Relaxed structures: AgSnSb

In AgSnSb, every Ag atom was replaced by In or Au. Each began in the structure of AgSnSb, and the atoms and the lattice relaxed within its symmetry.

AgSnSb (F-43m), relaxed in PBEsol+D3 (GPAW):
{"group": "F-43m", "cell": {"a": 6.67}, "sites": [["Ag", "4a", 0, 0, 0], ["Sb", "4d", 0.25, 0.25, 0.75], ["Sn", "4c", 0.25, 0.25, 0.25]]}

AgSnSb (F-43m), relaxed in OFR2 (VASP):
{"group": "F-43m", "cell": {"a": 6.745}, "sites": [["Ag", "4a", 0, 0, 0], ["Sb", "4d", 0.25, 0.25, 0.75], ["Sn", "4c", 0.25, 0.25, 0.25]]}

AgSnSb (F-43m), relaxed in revTPSS (VASP):
{"group": "F-43m", "cell": {"a": 6.742}, "sites": [["Ag", "4a", 0, 0, 0], ["Sb", "4d", 0.25, 0.25, 0.75], ["Sn", "4c", 0.25, 0.25, 0.25]]}

InSnSb (F-43m), unstable to distortion according to a learned potential, relaxed in PBEsol+D3 (GPAW):
{"group": "F-43m", "cell": {"a": 7.038}, "sites": [["In", "4a", 0, 0, 0], ["Sb", "4d", 0.25, 0.25, 0.75], ["Sn", "4c", 0.25, 0.25, 0.25]]}

InSnSb (F-43m), unstable to distortion according to a learned potential, relaxed in OFR2 (VASP):
{"group": "F-43m", "cell": {"a": 7.113}, "sites": [["In", "4a", 0, 0, 0], ["Sb", "4d", 0.25, 0.25, 0.75], ["Sn", "4c", 0.25, 0.25, 0.25]]}

InSnSb (F-43m), unstable to distortion according to a learned potential, relaxed in revTPSS (VASP):
{"group": "F-43m", "cell": {"a": 7.117}, "sites": [["In", "4a", 0, 0, 0], ["Sb", "4d", 0.25, 0.25, 0.75], ["Sn", "4c", 0.25, 0.25, 0.25]]}

InSnSb (F-43m), unstable to distortion according to a learned potential, relaxed in HISS+SOC (our DFT code):
{"group": "F-43m", "cell": {"a": 7.152}, "sites": [["In", "4a", 0, 0, 0], ["Sb", "4d", 0.25, 0.25, 0.75], ["Sn", "4c", 0.25, 0.25, 0.25]]}

AuSnSb (F-43m), relaxed in PBEsol+D3 (GPAW):
{"group": "F-43m", "cell": {"a": 6.677}, "sites": [["Au", "4a", 0, 0, 0], ["Sb", "4d", 0.25, 0.25, 0.75], ["Sn", "4c", 0.25, 0.25, 0.25]]}

AuSnSb (F-43m), relaxed in revTPSS (VASP):
{"group": "F-43m", "cell": {"a": 6.736}, "sites": [["Au", "4a", 0, 0, 0], ["Sb", "4d", 0.25, 0.25, 0.75], ["Sn", "4c", 0.25, 0.25, 0.25]]}

AuSnSb (F-43m), relaxed in HISS+SOC (our DFT code):
{"group": "F-43m", "cell": {"a": 6.757}, "sites": [["Au", "4a", 0, 0, 0], ["Sb", "4d", 0.25, 0.25, 0.75], ["Sn", "4c", 0.25, 0.25, 0.25]]}

InSnSb (F-43m), held on the lattice of AgSnSb, relaxed in r2SCAN (our DFT code):
{"group": "F-43m", "cell": {"a": 6.809}, "sites": [["In", "4a", 0, 0, 0], ["Sb", "4d", 0.25, 0.25, 0.75], ["Sn", "4c", 0.25, 0.25, 0.25]]}

InSnSb (F-43m), held on the lattice of AgSnSb, relaxed in PBEsol (VASP):
{"group": "F-43m", "cell": {"a": 6.735}, "sites": [["In", "4a", 0, 0, 0], ["Sb", "4d", 0.25, 0.25, 0.75], ["Sn", "4c", 0.25, 0.25, 0.25]]}

InSnSb (F-43m), held on the lattice of AgSnSb, relaxed in PBEsol+D3 (GPAW):
{"group": "F-43m", "cell": {"a": 6.67}, "sites": [["In", "4a", 0, 0, 0], ["Sb", "4d", 0.25, 0.25, 0.75], ["Sn", "4c", 0.25, 0.25, 0.25]]}

InSnSb (F-43m), held on the lattice of AgSnSb, relaxed in OFR2 (VASP):
{"group": "F-43m", "cell": {"a": 6.746}, "sites": [["In", "4a", 0, 0, 0], ["Sb", "4d", 0.25, 0.25, 0.75], ["Sn", "4c", 0.25, 0.25, 0.25]]}

InSnSb (F-43m), held on the lattice of AgSnSb, relaxed in revTPSS (VASP):
{"group": "F-43m", "cell": {"a": 6.743}, "sites": [["In", "4a", 0, 0, 0], ["Sb", "4d", 0.25, 0.25, 0.75], ["Sn", "4c", 0.25, 0.25, 0.25]]}

InSnSb (F-43m), held on the lattice of AgSnSb, relaxed in HSE06 (our DFT code):
{"group": "F-43m", "cell": {"a": 6.812}, "sites": [["In", "4a", 0, 0, 0], ["Sb", "4d", 0.25, 0.25, 0.75], ["Sn", "4c", 0.25, 0.25, 0.25]]}

InSnSb (F-43m), held on the lattice of AgSnSb, relaxed in HISS+SOC (our DFT code):
{"group": "F-43m", "cell": {"a": 6.802}, "sites": [["In", "4a", 0, 0, 0], ["Sb", "4d", 0.25, 0.25, 0.75], ["Sn", "4c", 0.25, 0.25, 0.25]]}
